Relaxed structures: IrCoNiSi6

Hydrostatic pressure was applied to IrCoNiSi6. The atoms and the lattice relaxed at each pressure.

IrCoNiSi6 (I4mm), relaxed in LDA (Quantum ESPRESSO):
{"group": "I4mm", "cell": {"a": 3.795, "c": 16.577}, "sites": [["Co", "2a", 0, 0, 0.3389], ["Ir", "2a", 0, 0, 0.6659], ["Ni", "2a", 0, 0, 0.9953], ["Si", "4b", 0, 0.5, 0.0758], ["Si", "4b", 0, 0.5, 0.2592], ["Si", "4b", 0, 0.5, 0.4149]]}

IrCoNiSi6 (I4mm), relaxed in TPSS (VASP):
{"group": "I4mm", "cell": {"a": 3.817, "c": 16.774}, "sites": [["Co", "2a", 0, 0, 0.339], ["Ir", "2a", 0, 0, 0.6659], ["Ni", "2a", 0, 0, 0.9952], ["Si", "4b", 0, 0.5, 0.0755], ["Si", "4b", 0, 0.5, 0.2595], ["Si", "4b", 0, 0.5, 0.415]]}

IrCoNiSi6 (I4mm), at 3 GPa, relaxed in PBE (VASP):
{"group": "I4mm", "cell": {"a": 3.837, "c": 16.705}, "sites": [["Co", "2a", 0, 0, 0.3388], ["Ir", "2a", 0, 0, 0.666], ["Ni", "2a", 0, 0, 0.9953], ["Si", "4b", 0, 0.5, 0.076], ["Si", "4b", 0, 0.5, 0.259], ["Si", "4b", 0, 0.5, 0.415]]}

IrCoNiSi6 (I4mm), at 6 GPa, relaxed in PBE (VASP):
{"group": "I4mm", "cell": {"a": 3.811, "c": 16.649}, "sites": [["Co", "2a", 0, 0, 0.3389], ["Ir", "2a", 0, 0, 0.666], ["Ni", "2a", 0, 0, 0.9953], ["Si", "4b", 0, 0.5, 0.0758], ["Si", "4b", 0, 0.5, 0.2591], ["Si", "4b", 0, 0.5, 0.415]]}

IrCoNiSi6 (I4mm), at 12 GPa, relaxed in PBE (VASP):
{"group": "I4mm", "cell": {"a": 3.764, "c": 16.562}, "sites": [["Co", "2a", 0, 0, 0.3389], ["Ir", "2a", 0, 0, 0.666], ["Ni", "2a", 0, 0, 0.9953], ["Si", "4b", 0, 0.5, 0.0754], ["Si", "4b", 0, 0.5, 0.2594], ["Si", "4b", 0, 0.5, 0.4151]]}

IrCoNiSi6 (I4mm), at 12 GPa, relaxed in LDA (Quantum ESPRESSO):
{"group": "I4mm", "cell": {"a": 3.708, "c": 16.401}, "sites": [["Co", "2a", 0, 0, 0.3389], ["Ir", "2a", 0, 0, 0.666], ["Ni", "2a", 0, 0, 0.9952], ["Si", "4b", 0, 0.5, 0.075], ["Si", "4b", 0, 0.5, 0.2598], ["Si", "4b", 0, 0.5, 0.415]]}

IrCoNiSi6 (I4mm), at 12 GPa, relaxed in TPSS (VASP):
{"group": "I4mm", "cell": {"a": 3.721, "c": 16.625}, "sites": [["Co", "2a", 0, 0, 0.3391], ["Ir", "2a", 0, 0, 0.666], ["Ni", "2a", 0, 0, 0.9952], ["Si", "4b", 0, 0.5, 0.0747], ["Si", "4b", 0, 0.5, 0.2601], ["Si", "4b", 0, 0.5, 0.4151]]}
